Relaxed structures: NbC

One point defect at a time was put into NbC: C vacancy; Nb vacancy; H interstitial. The perfect cell has 32 atoms. Its lattice was held, and the atoms relaxed.

A neutral C vacancy in NbC (F-43m), 32-atom cell, relaxed in PBE (VASP):
{"group": "I-43m", "cell": {"a": 9.674}, "sites": [["C", "6b", 0, 0, 0.5], ["C", "24g", 0.0049, 0.2515, 0.7485], ["Nb", "8c", 0.1245, 0.1245, 0.8755], ["Nb", "24g", 0.1216, 0.1216, 0.3691]]}

A neutral Nb vacancy in NbC (F-43m), 32-atom cell, relaxed in PBE (VASP):
{"group": "I-43m", "cell": {"a": 9.674}, "sites": [["C", "8c", 0.1361, 0.1361, 0.1361], ["C", "24g", 0.1233, 0.1233, 0.6268], ["Nb", "6b", 0, 0, 0.5], ["Nb", "24g", 0.0037, 0.2499, 0.2499]]}

A neutral H interstitial in NbC (F-43m), 32-atom cell, relaxed in PBE (VASP):
{"group": "I-43m", "cell": {"a": 9.674}, "sites": [["C", "8c", 0.2481, 0.2481, 0.2481], ["C", "12d", 0, 0.25, 0.5], ["C", "12e", 0, 0, 0.257], ["H", "2a", 0, 0, 0], ["Nb", "8c", 0.1205, 0.1205, 0.1205], ["Nb", "24g", 0.1243, 0.373, 0.373]]}
